Relaxed structures: GaAlAs2

A uniaxial stress strained GaAlAs2 along [100]. Positive strain is tensile. Indices refer to the conventional cell of the ordered crystal (Cm). On the cubic axes of the simpler crystal in which Al and Ga aren't told apart, [100] is of the type <332>. The atoms and the rest of the lattice relaxed, so that the only stress is the imposed one.

GaAlAs2 (Cm), -1.6% uniaxial strain along [100], relaxed in PBEsol (GPAW):
{"group": "Cm", "cell": {"a": 13.125, "b": 4.033, "c": 6.991, "beta": 99.72}, "sites": [["Al", "2a", 0.0007, 0, 0.001], ["Al", "2a", 0.2506, 0.5, 0.2506], ["As", "2a", 0.0617, 0, 0.6878], ["As", "2a", 0.0619, 0.5, 0.1864], ["As", "2a", 0.3116, 0, 0.436], ["As", "2a", 0.312, 0.5, 0.9376], ["Ga", "2a", 0.0008, 0.5, 0.5005], ["Ga", "2a", 0.2508, 0, 0.75]]}

GaAlAs2 (Cm), -0.8% uniaxial strain along [100], relaxed in PBEsol (GPAW):
{"group": "Cm", "cell": {"a": 13.232, "b": 4.028, "c": 6.976, "beta": 99.89}, "sites": [["Al", "2a", 0.0003, 0, 0.0008], ["Al", "2a", 0.2502, 0.5, 0.2504], ["As", "2a", 0.0621, 0, 0.6881], ["As", "2a", 0.0622, 0.5, 0.1866], ["As", "2a", 0.3119, 0, 0.4362], ["As", "2a", 0.3124, 0.5, 0.9379], ["Ga", "2a", 0.0004, 0.5, 0.5003], ["Ga", "2a", 0.2504, 0, 0.7498]]}

GaAlAs2 (Cm), +0.8% uniaxial strain along [100], relaxed in PBEsol (GPAW):
{"group": "Cm", "cell": {"a": 13.445, "b": 4.021, "c": 6.949, "beta": 100.26}, "sites": [["Al", "2a", 0.2495, 0.5, 0.2499], ["Al", "2a", 0.4996, 0.5, 0.0003], ["As", "2a", 0.0628, 0.5, 0.187], ["As", "2a", 0.0628, 0, 0.6886], ["As", "2a", 0.3126, 0, 0.4365], ["As", "2a", 0.313, 0.5, 0.9385], ["Ga", "2a", 0.2498, 0, 0.7493], ["Ga", "2a", 0.4998, 0, 0.4999]]}

GaAlAs2 (Cm), +1.6% uniaxial strain along [100], relaxed in PBEsol (GPAW):
{"group": "Cm", "cell": {"a": 13.552, "b": 4.017, "c": 6.936, "beta": 100.45}, "sites": [["Al", "2a", 0.2492, 0.5, 0.2497], ["Al", "2a", 0.4992, 0.5, 0], ["As", "2a", 0.0631, 0.5, 0.1872], ["As", "2a", 0.0632, 0, 0.6889], ["As", "2a", 0.3129, 0, 0.4367], ["As", "2a", 0.3133, 0.5, 0.9388], ["Ga", "2a", 0.2496, 0, 0.749], ["Ga", "2a", 0.4996, 0, 0.4997]]}

GaAlAs2 (Cm), +1.6% uniaxial strain along [100], other dimensions held, relaxed in PBEsol (GPAW):
{"group": "Cm", "cell": {"a": 13.552, "b": 4.024, "c": 6.966, "beta": 100.23}, "sites": [["Al", "2a", 0.2493, 0.5, 0.2498], ["Al", "2a", 0.4993, 0.5, 0.0001], ["As", "2a", 0.063, 0.5, 0.1871], ["As", "2a", 0.063, 0, 0.6888], ["As", "2a", 0.3129, 0, 0.4367], ["As", "2a", 0.3132, 0.5, 0.9387], ["Ga", "2a", 0.2497, 0, 0.7491], ["Ga", "2a", 0.4996, 0, 0.4998]]}
